Relaxed structures: CsPH

One point defect at a time was put into CsPH: H vacancy (3-fold site); Cs vacancy (9-fold site); Cs vacancy (10-fold site). The perfect cell has 36 atoms. Its lattice was held, and the atoms relaxed.

CsPH (P1), relaxed in r2SCAN+D4:
36
Lattice="-5.2267 -6.8415 5.8641 5.7412 -6.7099 5.9038 2.0904 10.9263 6.0313" pbc="T T T"
Cs 0.037 -0.018 0.049
H -1.252 -0.419 3.242
H 1.187 5.504 3.297
P 0.099 -0.188 3.732
H -2.436 -3.332 4.313
H 3.048 -3.266 4.333
H 0.003 2.591 4.368
P -2.553 -4.514 5.137
P 2.93 -4.448 5.157
P -0.114 1.408 5.193
Cs 0.295 -6.794 5.933
Cs -2.75 -0.937 5.969
Cs 2.734 -0.872 5.989
Cs -0.311 4.985 6.025
Cs -2.556 -4.556 8.845
Cs 2.928 -4.491 8.864
Cs -0.117 1.366 8.9
Cs 5.367 1.432 8.92
Cs 2.322 7.289 8.956
H -0.995 -7.194 9.126
H 1.444 -1.272 9.181
H -1.6 4.585 9.217
H 3.884 4.651 9.237
P 0.357 -6.964 9.616
P -2.688 -1.107 9.652
P 2.796 -1.041 9.672
P -0.249 4.815 9.708
P 5.235 4.881 9.728
H 0.26 -4.185 10.252
H -2.784 1.672 10.288
H 2.7 1.738 10.308
P 0.143 -5.367 11.077
P -2.902 0.49 11.112
P 2.582 0.555 11.132
Cs -0.054 -1.79 11.909
Cs 2.579 0.513 14.84

A neutral H vacancy (3-fold site) in CsPH (P1), 36-atom cell, spin-polarized, relaxed in HSE06:
35
Lattice="-5.3303 -7.0952 5.9421 5.7984 -6.9737 5.9144 2.0712 11.1988 5.9028" pbc="T T T"
H -1.315 -0.36 3.177
P 0.042 -0.189 3.659
H -2.474 -3.548 4.449
H 3.095 -3.496 4.445
H -0.012 2.546 4.468
P -2.608 -4.764 5.217
P 2.967 -4.722 5.201
P -0.147 1.321 5.222
Cs -5.29 -7.065 5.926
Cs -2.82 -0.976 5.926
Cs 2.711 -0.914 5.914
Cs -0.341 5.138 5.896
Cs 5.385 1.376 8.89
Cs 2.287 7.431 8.918
Cs -2.659 -4.767 8.988
Cs 2.889 -4.68 8.988
Cs -0.194 1.328 8.963
H -1.108 -7.45 9.135
H -4.148 -1.376 9.095
H 1.43 -1.3 9.066
H -1.688 4.715 9.093
H 3.877 4.795 9.053
P 5.232 4.965 9.542
P 0.256 -7.165 9.574
P -2.796 -1.198 9.59
P 2.78 -1.126 9.571
P -0.333 4.909 9.574
H -2.872 1.543 10.374
H 2.722 1.61 10.359
P 0.103 -5.748 11.127
P -2.996 0.324 11.138
P 2.569 0.392 11.12
Cs -0.096 -2.031 11.755
Cs 2.348 4.194 11.785
Cs 2.504 0.365 14.827

A neutral H vacancy (3-fold site) in CsPH (P1), 36-atom cell, spin-polarized, relaxed in PBEsol:
35
Lattice="-5.1311 -6.7425 5.7955 5.7133 -6.6976 5.8049 1.9657 10.8012 5.9225" pbc="T T T"
Cs 0.012 0.001 0.03
H -1.317 -0.368 3.148
H 1.08 5.462 3.183
P 0.051 -0.191 3.653
H -2.333 -3.265 4.28
H 3.088 -3.245 4.285
H 0.034 2.581 4.347
P -2.495 -4.464 5.098
P 2.941 -4.453 5.094
P -0.136 1.375 5.151
Cs 0.309 -6.721 5.804
Cs -2.745 -0.91 5.887
Cs 2.639 -0.888 5.888
Cs -0.372 4.964 5.909
Cs -2.495 -4.521 8.796
Cs 2.894 -4.46 8.811
Cs -0.137 1.34 8.813
Cs 5.301 1.355 8.769
Cs 2.236 7.188 8.833
H -1.052 -7.202 9.008
H 1.391 -1.25 8.975
H -1.695 4.552 9.041
H 3.725 4.589 9.026
P 0.329 -6.855 9.421
P -2.69 -1.099 9.5
P 2.752 -1.058 9.495
P -0.328 4.758 9.538
P 5.095 4.78 9.518
H -2.724 1.682 10.163
H 2.721 1.718 10.158
P 0.173 -5.423 10.958
P -2.887 0.481 10.979
P 2.541 0.52 10.974
Cs -0.067 -1.866 11.639
Cs 2.52 0.446 14.613

A neutral H vacancy (3-fold site) in CsPH (P1), 36-atom cell, spin-polarized, relaxed in r2SCAN:
35
Lattice="-5.284 -6.9222 5.8893 5.8018 -6.7881 5.9285 2.1135 11.024 6.0216" pbc="T T T"
H -1.283 -0.391 3.239
H 1.219 5.582 3.271
P 0.071 -0.178 3.727
H -2.463 -3.391 4.346
H 3.08 -3.327 4.366
H -0.011 2.59 4.413
P -2.587 -4.577 5.163
P 2.969 -4.522 5.175
P -0.133 1.396 5.219
Cs -5.251 -6.926 5.92
Cs 0.297 -6.861 5.915
Cs -2.784 -0.962 5.98
Cs 2.719 -0.896 5.995
Cs -0.305 5.047 6.007
Cs -2.587 -4.623 8.937
Cs 5.433 1.426 8.927
Cs 2.93 -4.526 8.96
Cs -0.123 1.365 8.953
Cs 2.35 7.348 8.974
H -1.038 -7.319 9.172
H 1.495 -1.271 9.173
H -1.605 4.626 9.221
H 3.936 4.707 9.22
P 0.322 -6.974 9.605
P -2.719 -1.127 9.668
P 2.842 -1.049 9.679
P -0.254 4.86 9.709
P 5.29 4.926 9.705
H -2.812 1.648 10.324
H 2.749 1.722 10.338
P 0.144 -5.543 11.138
P -2.933 0.461 11.141
P 2.615 0.535 11.153
Cs -0.036 -1.916 11.847
Cs 2.602 0.469 14.866

A neutral H vacancy (3-fold site) in CsPH (P1), 36-atom cell, spin-polarized, relaxed in r2SCAN+D4:
35
Lattice="-5.2267 -6.8415 5.8641 5.7412 -6.7099 5.9038 2.0904 10.9263 6.0313" pbc="T T T"
Cs 0.031 -0.013 0.051
H -1.278 -0.398 3.244
H 1.191 5.517 3.288
P 0.076 -0.175 3.728
H -2.437 -3.326 4.313
H 3.045 -3.261 4.331
H -0.005 2.597 4.387
P -2.558 -4.506 5.139
P 2.94 -4.45 5.149
P -0.126 1.41 5.203
Cs 0.296 -6.792 5.909
Cs -2.747 -0.951 5.989
Cs 2.693 -0.888 6.003
Cs -0.303 4.998 6.027
Cs -2.546 -4.557 8.886
Cs 2.905 -4.46 8.906
Cs -0.119 1.373 8.911
Cs 5.378 1.434 8.892
Cs 2.328 7.297 8.947
H -1.03 -7.276 9.172
H 1.465 -1.263 9.169
H -1.601 4.582 9.224
H 3.882 4.66 9.224
P 0.329 -6.892 9.575
P -2.689 -1.104 9.659
P 2.814 -1.026 9.667
P -0.25 4.824 9.709
P 5.236 4.891 9.704
H -2.78 1.676 10.289
H 2.715 1.749 10.299
P 0.15 -5.463 11.107
P -2.901 0.495 11.115
P 2.588 0.568 11.125
Cs -0.035 -1.88 11.844
Cs 2.58 0.501 14.813
